Relaxed structures: LaCl3

Films of LaCl3 with (0001) faces were cut to different thicknesses. Each has the bulk's composition, and bare surfaces. The in-plane lattice was held at the bulk's, and all atoms relaxed.

LaCl3 (P63/m), relaxed in LDA (VASP):
{"group": "P6_3/m", "cell": {"a": 7.313, "c": 4.28}, "sites": [["Cl", "6h", 0.0855, 0.385, 0.75], ["La", "2c", "1/3", "2/3", 0.25]]}

The (0001) surface of LaCl3 (P63/m), 4.3 Å film, relaxed in PBEsol (Quantum ESPRESSO):
8
Lattice="7.4318 0 0 -3.7159 6.4361 0 0 0 15.1581" pbc="T T F"
Cl 2.873 0 6.037
Cl -1.436 2.488 6.037
Cl 2.28 3.948 6.037
La 3.716 2.145 7.579
La 0 4.291 7.579
Cl 4.559 0 9.121
Cl 1.436 2.488 9.121
Cl -2.28 3.948 9.121

The (0001) surface of LaCl3 (P63/m), 6.5 Å film, relaxed in PBEsol (Quantum ESPRESSO):
12
Lattice="7.4318 0 0 -3.7159 6.4361 0 0 0 17.3161" pbc="T T F"
Cl -1.053 2.616 6.366
Cl 1.977 4.216 6.366
Cl -0.923 6.04 6.366
La 3.716 2.145 6.693
Cl 4.978 0.509 8.658
Cl 1.667 1.87 8.658
Cl 4.502 4.057 8.658
La 0 4.291 8.658
La 3.716 2.145 10.624
Cl -1.053 2.616 10.95
Cl 1.977 4.216 10.95
Cl -0.923 6.04 10.95

The (0001) surface of LaCl3 (P63/m), 8.6 Å film, relaxed in PBEsol (Quantum ESPRESSO):
16
Lattice="7.4318 0 0 -3.7159 6.4361 0 0 0 19.4742" pbc="T T F"
Cl -1.053 2.575 6.302
Cl 2.012 4.236 6.302
Cl -0.959 6.061 6.302
La 3.716 2.145 6.827
La 0 4.291 8.382
Cl 4.886 0.524 8.771
Cl 1.727 1.943 8.771
Cl 4.535 3.969 8.771
Cl -0.819 2.467 10.703
Cl 1.989 4.493 10.703
Cl -1.17 5.912 10.703
La 3.716 2.145 11.092
La 0 4.291 12.647
Cl 4.675 0.375 13.172
Cl 1.704 2.2 13.172
Cl 4.769 3.861 13.172

The (0001) surface of LaCl3 (P63/m), 10.8 Å film, relaxed in PBEsol (Quantum ESPRESSO):
20
Lattice="7.4318 0 0 -3.7159 6.4361 0 0 0 21.6322" pbc="T T F"
Cl -1.056 2.597 6.338
Cl 1.995 4.223 6.338
Cl -0.939 6.052 6.338
La 3.716 2.145 6.764
La 0 4.291 8.518
Cl 4.943 0.528 8.727
Cl 1.702 1.892 8.727
Cl 4.503 4.016 8.727
La 3.716 2.145 10.816
Cl -0.831 2.572 10.816
Cl 1.904 4.43 10.816
Cl -1.073 5.87 10.816
Cl 4.943 0.528 12.906
Cl 1.702 1.892 12.906
Cl 4.503 4.016 12.906
La 0 4.291 13.115
La 3.716 2.145 14.868
Cl -1.056 2.597 15.294
Cl 1.995 4.223 15.294
Cl -0.939 6.052 15.294

The (0001) surface of LaCl3 (P63/m), 10.8 Å film, relaxed in LDA (VASP):
20
Lattice="7.3133 0 0 -3.6566 6.3335 0 0 0 21.6322" pbc="T T F"
Cl -1.005 2.53 6.392
Cl 1.968 4.198 6.392
Cl -0.963 5.938 6.392
La 3.657 2.111 6.788
La 0 4.222 8.547
Cl 4.885 0.518 8.741
Cl 1.663 1.844 8.741
Cl 4.422 3.971 8.741
La 3.657 2.111 10.816
Cl -0.806 2.508 10.816
Cl 1.887 4.382 10.816
Cl -1.081 5.777 10.816
Cl 4.885 0.518 12.891
Cl 1.663 1.844 12.891
Cl 4.422 3.971 12.891
La 0 4.222 13.085
La 3.657 2.111 14.845
Cl -1.005 2.53 15.24
Cl 1.968 4.198 15.24
Cl -0.963 5.938 15.24
